Relaxed structures: CdInAlS4

A second layer was laid on a sheet of CdInAlS4, in different stackings. The atoms and the in-plane lattice relaxed, and the threefold axis kept the layers from sliding.

A sheet of CdInAlS4, relaxed in PBE+D3(BJ) (GPAW):
7
Lattice="-3.8342 0 0 1.9171 -3.3205 0 0 0 22.4678" pbc="T T F"
S -1.917 -1.107 6.489
In 0 0 7.675
S 0 0 10.055
Cd -1.917 -1.107 11.481
S 0 -2.214 12.923
Al 0 -2.214 15.092
S -1.917 -1.107 15.994

A sheet of CdInAlS4, two layers, parallel, S over S, relaxed in PBE+D3(BJ) (GPAW):
14
Lattice="-3.8321 0 0 1.9161 -3.3187 0 0 0 35.7349" pbc="T T F"
S 0 -2.212 6.499
In -1.916 -1.106 7.686
S -1.916 -1.106 10.065
Cd 0 -2.212 11.492
S 0 0 12.934
Al 0 0 15.102
S 0 -2.212 16.001
S 0 -2.212 19.725
In -1.916 -1.106 20.91
S -1.916 -1.106 23.29
Cd 0 -2.212 24.716
S 0 0 26.159
Al 0 0 28.328
S 0 -2.212 29.23

A sheet of CdInAlS4, two layers, parallel, S over a deeper S, relaxed in PBE+D3(BJ) (GPAW):
14
Lattice="-3.8346 0 0 1.9173 -3.3209 0 0 0 35.0349" pbc="T T F"
S 0 -2.214 6.517
In -1.917 -1.107 7.702
S -1.917 -1.107 10.082
Cd 0 -2.214 11.508
S 0 0 12.949
Al 0 0 15.117
S 0 -2.214 16.013
S -1.917 -1.107 19.015
In 0 0 20.195
S 0 0 22.575
Cd -1.917 -1.107 24
S 0 -2.214 25.442
Al 0 -2.214 27.611
S -1.917 -1.107 28.513

A sheet of CdInAlS4, two layers, turned 180°, S over S, relaxed in PBE+D3(BJ) (GPAW):
14
Lattice="-3.8321 0 0 1.916 -3.3187 0 0 0 35.7349" pbc="T T F"
S 0 -2.212 6.498
In -1.916 -1.106 7.685
S -1.916 -1.106 10.065
Cd 0 -2.212 11.491
S 0 0 12.933
Al 0 0 15.102
S 0 -2.212 16.001
S 0 -2.212 19.726
In 0 0 20.911
S 0 0 23.291
Cd 0 -2.212 24.716
S -1.916 -1.106 26.16
Al -1.916 -1.106 28.328
S 0 -2.212 29.231

A sheet of CdInAlS4, two layers, turned 180°, S over a deeper S, relaxed in PBE+D3(BJ) (GPAW):
14
Lattice="-3.8351 0 0 1.9175 -3.3213 0 0 0 35.0349" pbc="T T F"
S 0 -2.214 6.519
In -1.918 -1.107 7.704
S -1.918 -1.107 10.084
Cd 0 -2.214 11.509
S 0 0 12.95
Al 0 0 15.118
S 0 -2.214 16.012
S -1.918 -1.107 19.017
In 0 -2.214 20.194
S 0 -2.214 22.574
Cd -1.918 -1.107 23.998
S 0 0 25.44
Al 0 0 27.609
S -1.918 -1.107 28.51
